Relaxed structures: Cr2Rh2C

The outermost plane of Cr on both faces of a (10-11) film of Cr2Rh2C was replaced by Fe or Mo. The film has 20 atoms in its cell. They relaxed, at the in-plane lattice that an earlier step gave it.

A (10-11) film of Cr2Rh2C, about 9 Å thick (on the ordered crystal's own axes), spin-polarized, relaxed in PBEsol:
20
Lattice="8.7816 0 0 -0.4179 2.677 0 0 0 21.7744" pbc="T T F"
Cr 1.386 0.216 6.672
C -0.081 1.358 7.161
Rh 3.196 1.87 7.221
Rh 5.681 0.887 7.8
Cr 7.576 2.554 8.152
Cr 1.264 1.568 8.784
Rh 3.542 0.553 9.487
C 0.399 0.062 9.673
Rh 5.698 2.261 10.02
Cr 7.96 1.243 10.605
Cr 1.657 0.259 11.17
Rh 3.501 1.918 11.755
C 0.436 1.439 12.101
Rh 6.075 0.948 12.287
Cr 7.936 2.61 12.991
Cr 1.623 1.625 13.623
Rh 3.937 0.615 13.975
C 0.917 0.143 14.613
Rh 6.004 2.308 14.554
Cr 8.232 1.285 15.102

A (10-11) film of Cr2Rh2C, about 9 Å thick (on the ordered crystal's own axes), spin-polarized, relaxed in r2SCAN (doubtful):
20
Lattice="8.7816 0 0 -0.4179 2.677 0 0 0 21.7744" pbc="T T F"
Cr 1.363 0.213 6.5
C -0.113 1.354 7.092
Rh 3.211 1.872 7.171
Rh 5.659 0.884 7.771
Cr 7.567 2.553 8.087
Cr 1.274 1.57 8.759
Rh 3.552 0.555 9.464
C 0.387 0.06 9.649
Rh 5.707 2.262 10.012
Cr 7.953 1.242 10.606
Cr 1.665 0.26 11.169
Rh 3.493 1.916 11.762
C 0.449 1.441 12.126
Rh 6.066 0.947 12.311
Cr 7.925 2.608 13.016
Cr 1.633 1.626 13.688
Rh 3.958 0.618 14.003
Rh 5.988 2.306 14.603
C 0.948 0.148 14.682
Cr 8.255 1.289 15.275

A (10-11) film of Cr2Rh2C, about 9 Å thick (on the ordered crystal's own axes), with Fe for the outermost Cr, spin-polarized, relaxed in PBEsol:
20
Lattice="8.7816 0 0 -0.4179 2.677 0 0 0 21.4308" pbc="T T F"
Fe 1.337 0.209 6.509
C -0.053 1.363 7.025
Rh 3.196 1.87 7.058
Rh 5.653 0.883 7.638
Cr 7.575 2.554 7.984
Cr 1.259 1.568 8.635
Rh 3.541 0.553 9.308
C 0.394 0.062 9.505
Rh 5.702 2.261 9.858
Cr 7.953 1.242 10.446
Cr 1.664 0.26 10.984
Rh 3.498 1.917 11.572
C 0.442 1.44 11.926
Rh 6.077 0.949 12.123
Cr 7.94 2.611 12.796
Cr 1.625 1.625 13.446
Rh 3.965 0.619 13.793
C 0.889 0.139 14.406
Rh 6.003 2.308 14.373
Fe 8.28 1.293 14.922

A (10-11) film of Cr2Rh2C, about 9 Å thick (on the ordered crystal's own axes), with Fe for the outermost Cr, spin-polarized, relaxed in r2SCAN (doubtful):
20
Lattice="8.7816 0 0 -0.4179 2.677 0 0 0 21.4308" pbc="T T F"
Fe 1.385 0.216 6.381
C -0.018 1.368 6.967
Rh 3.212 1.873 6.998
Rh 5.634 0.88 7.594
Cr 7.555 2.551 7.898
Cr 1.263 1.568 8.62
Rh 3.519 0.549 9.287
C 0.389 0.061 9.495
Rh 5.694 2.26 9.854
Cr 7.951 1.241 10.436
Cr 1.667 0.26 10.995
Rh 3.505 1.918 11.577
C 0.446 1.441 11.936
Rh 6.099 0.952 12.143
Cr 7.937 2.61 12.811
Cr 1.644 1.628 13.533
Rh 3.984 0.622 13.837
Rh 5.988 2.306 14.433
C 0.854 0.133 14.464
Fe 8.232 1.285 15.05

A (10-11) film of Cr2Rh2C, about 9 Å thick (on the ordered crystal's own axes), with Mo for the outermost Cr, relaxed in PBEsol:
20
Lattice="8.7816 0 0 -0.4179 2.677 0 0 0 21.4308" pbc="T T F"
Mo 1.372 0.214 6.322
C -0.178 1.343 7.003
Rh 3.215 1.873 7.043
Rh 5.672 0.886 7.635
Cr 7.541 2.548 8.019
Cr 1.248 1.566 8.585
Rh 3.539 0.553 9.309
C 0.408 0.064 9.501
Rh 5.696 2.26 9.854
Cr 7.964 1.243 10.437
Cr 1.654 0.258 10.994
Rh 3.503 1.918 11.577
C 0.428 1.438 11.93
Rh 6.079 0.949 12.122
Cr 7.952 2.613 12.845
Cr 1.659 1.63 13.411
Rh 3.946 0.616 13.796
C 1.013 0.158 14.428
Rh 5.984 2.305 14.388
Mo 8.245 1.287 15.108

A (10-11) film of Cr2Rh2C, about 9 Å thick (on the ordered crystal's own axes), with Mo for the outermost Cr, relaxed in r2SCAN:
20
Lattice="8.7816 0 0 -0.4179 2.677 0 0 0 21.4308" pbc="T T F"
Mo 1.363 0.213 6.285
C -0.193 1.341 6.98
Rh 3.21 1.872 7.008
Rh 5.677 0.886 7.617
Cr 7.537 2.548 8
Cr 1.25 1.566 8.563
Rh 3.532 0.551 9.296
C 0.407 0.064 9.491
Rh 5.699 2.261 9.854
Cr 7.964 1.243 10.439
Cr 1.654 0.258 10.992
Rh 3.5 1.918 11.577
C 0.429 1.438 11.94
Rh 6.085 0.95 12.134
Cr 7.949 2.612 12.868
Cr 1.662 1.631 13.431
Rh 3.941 0.615 13.814
Rh 5.989 2.306 14.423
C 1.029 0.161 14.451
Mo 8.255 1.289 15.146
